LiNbCoAl (F-43m)

The starting structure is a calculated one from the Open Quantum Materials Database.

Method
The geometry is from HSE06 (VASP, 520 eV cutoff) under symmetry constraints. Single-point runs followed with mBJ (VASP). Values from r2SCAN (VASP) and the machine-learned potential PET-OMat-S follow a separate relaxation.

Computing times, on virtual CPUs of a shared AMD EPYC server
Method | k-points | One run
HSE06 (VASP) | 4×4×4 | 6.5 min on 1 CPU
r2SCAN (VASP) | 8×8×8 | 2.5 min on 1 CPU
mBJ (VASP) | 8×8×8 | 1.7 min on 1 CPU
HSE06+BSE (VASP) | 9×9×9 | 33 min on 16 CPUs
PET-OMat-S | n/a | under 1 s on 1 CPU
One run is the wall time to compute the 4-atom cell from scratch, at fixed geometry with those k-points, plus any analysis of its bands, orbitals and charges, which differs between methods. Semilocal runs correct the energies, forces and stresses of HSE06 (VASP) for a coarse k-mesh, and a single run's time leaves them out. The time of a method with +BSE in its name includes its semilocal bands and screening, but not the run whose gap it borrows.

The properties listed below are for a state with no moment on Co. Optical values are for the mean permittivity over polarisations, from direct transitions, broadened by 0.1 eV or more, and lack excitons, local fields and phonons. They have a k-mesh of their own (18×18×18), which can leave them a few per cent off. For HSE06 they come from its own bands, often on a coarser mesh. The onset of absorption is not the band gap. In tests on known crystals, it was typically 23% too low in PBEsol and 8% too low in r2SCAN, but 9% too high with the hybrid HSE06. In tests on known crystals, the index and extinction at 193 nm were typically 0.1 off, and at times 0.6. A method whose gap is too narrow can find absorption in a crystal that is really transparent at that wavelength. The HSE06 k-mesh is coarse, which can put its gap about 0.05 eV off.

Structure
The crystal is cubic (F-43m). Its primitive cell in JSON:
{"lattice_angstrom": [[-2.0791, 2.9403, 2.0791], [0.0, 0.0, 4.1582], [2.0791, 2.9403, 2.0791]], "species": ["Li", "Al", "Co", "Nb"], "fractional": [[0.0, 0.0, 0.0], [0.25, 0.25, 0.25], [0.5, 0.5, 0.5], [0.75, 0.75, 0.75]]}

Properties
Property | HSE06 | r2SCAN | PET-OMat-S | mBJ
Band gap (eV) | 0.98 | 0.67 | n/a | 0.39
Formation energy (eV/atom) | −0.235 | −0.329 | −0.339 | n/a
Volume per atom (Å³) | 12.71 | 12.94 | 13.29 | n/a
Onset of strong absorption (10 per μm), in eV | 1.77 | 1.43 | n/a | 1.17
Reflectance at 589 nm (%) | 55.6 | 68.4 | n/a | 69.9
Refractive index at 589 nm | 6.44 | 6.83 | n/a | 5.33
Extinction coefficient at 193 nm | 2.08 | 1.99 | n/a | 2.52
Bulk modulus (GPa) | n/a | n/a | 140 | n/a
Harmonic-mean electron mass (m_e) | n/a | n/a | n/a | 0.230
Harmonic-mean hole mass (m_e) | n/a | n/a | n/a | 0.32

In HSE06 the gap is indirect; the conduction edge is mainly Nb d.

Stability
At 0 K, PBEsol in the program GPAW finds no imaginary vibration at the zone centre.